Orthorhombic Ti6AuGa5 from first principles

The starting structure is a calculated one from the Open Quantum Materials Database.

Method
Our DFT code relaxed the cell in r2SCAN, with our DFT code's soft PAW datasets, plane waves to 500 eV, Gaussian smearing of 0.1 eV. That geometry also served for the hybrid HSE06 (our DFT code). A copy was also relaxed with PBEsol (our DFT code) and the machine-learned potential PET-MAD-S 1.6.

Computing times, on virtual CPUs of a shared AMD EPYC server
Method | k-points | One run
r2SCAN (our DFT code) | 8×8×8 | 2.4 min on 1 CPU
r2SCAN (VASP) | 8×8×8 | not given
PBEsol (our DFT code) | 8×8×8 | 99 s on 1 CPU
r2SCAN+SOC (our DFT code) | 8×8×8 | 2.2 min on 4 CPUs
HSE06 (our DFT code) | 8×8×8 | 91 s on 16 CPUs
HISS (our DFT code) | 8×8×8 | 2.5 min on 16 CPUs
PET-MAD-S 1.6 | n/a | under 1 s on 1 CPU
One run is the wall time to compute the 12-atom cell from scratch, at fixed geometry with those k-points, plus any analysis of its bands, orbitals and charges, which differs between methods.

HSE06 tends to make a metal's bands too wide and its moments too large, so a GGA is often nearer to measurement. The density of states is a broadened average over interpolated bands, and can be 20% or more from the value at the Fermi level itself.

Structure
The crystal is orthorhombic (Immm). Its primitive cell in fractional coordinates:
a, b, c = 3.968, 7.428, 7.428 Å; α, β, γ = 64.58°, 105.49°, 105.49°
Ti 0 0.2619 0.7381
Ti 0 0.7381 0.2619
Ti 0.6681 0.9111 0.4251
Ti 0.3319 0.0889 0.5749
Ti 0.6681 0.4251 0.9111
Ti 0.3319 0.5749 0.0889
Ga 0.5 0.5 0.5
Ga 0.839 0.839 0.839
Ga 0.161 0.161 0.161
Ga 0.1704 0.6704 0.6704
Ga 0.8296 0.3296 0.3296
Au 0.5 0 0

Properties
Property | r2SCAN | HSE06 | PBEsol | PET-MAD-S 1.6
Formation energy (eV/atom) | −0.525 | n/a | −0.527 | −0.517
Volume per atom (Å³) | 15.64 | n/a | 15.29 | 15.63
Bulk modulus (GPa) | n/a | n/a | 136 | 118
Density of states within 0.4 eV of E_F (states/eV per atom) | 0.79 | 0.59 | 0.84 | n/a
Shear modulus (GPa) | n/a | n/a | 65 | 62
Debye temperature from elasticity (K) | n/a | n/a | 392 | 383
Highest phonon at Γ (cm⁻¹) | n/a | n/a | 288 | 281

It has no band gap in r2SCAN, and the states at the Fermi level are mainly Ti d. It has none in HSE06 or HISS either.

Stability
At 0 K, PBEsol finds no imaginary vibration at the zone centre.